Relaxed structures: HfWTi2O8

In HfWTi2O8, every Hf atom was replaced by V or Zr. Each began in the structure of HfWTi2O8, and the atoms and the lattice relaxed within its symmetry.

HfWTi2O8 (Pmmm), unstable to distortion according to a learned potential, relaxed in PBEsol (Quantum ESPRESSO):
{"group": "Pmmm", "cell": {"a": 3.015, "b": 6.599, "c": 6.736}, "sites": [["Hf", "1c", 0, 0, 0.5], ["O", "2o", 0.5, 0.2968, 0], ["O", "2p", 0.5, 0.2049, 0.5], ["O", "2q", 0, 0, 0.1953], ["O", "2r", 0, 0.5, 0.3041], ["Ti", "1e", 0, 0.5, 0], ["Ti", "1h", 0.5, 0.5, 0.5], ["W", "1b", 0.5, 0, 0]]}

VWTi2O8 (Pmmm), spin-polarized, relaxed in PBEsol (Quantum ESPRESSO):
{"group": "Pmmm", "cell": {"a": 2.874, "b": 6.555, "c": 6.63}, "sites": [["O", "2o", 0.5, 0.2963, 0], ["O", "2p", 0.5, 0.1955, 0.5], ["O", "2q", 0, 0, 0.2082], ["O", "2r", 0, 0.5, 0.3009], ["Ti", "1e", 0, 0.5, 0], ["Ti", "1h", 0.5, 0.5, 0.5], ["V", "1c", 0, 0, 0.5], ["W", "1b", 0.5, 0, 0]]}

VWTi2O8 (Pmmm), held on the lattice of HfWTi2O8, spin-polarized, relaxed in PBEsol (Quantum ESPRESSO):
{"group": "Pmmm", "cell": {"a": 3.015, "b": 6.599, "c": 6.736}, "sites": [["O", "2o", 0.5, 0.298, 0], ["O", "2p", 0.5, 0.193, 0.5], ["O", "2q", 0, 0, 0.199], ["O", "2r", 0, 0.5, 0.3033], ["Ti", "1e", 0, 0.5, 0], ["Ti", "1h", 0.5, 0.5, 0.5], ["V", "1c", 0, 0, 0.5], ["W", "1b", 0.5, 0, 0]]}
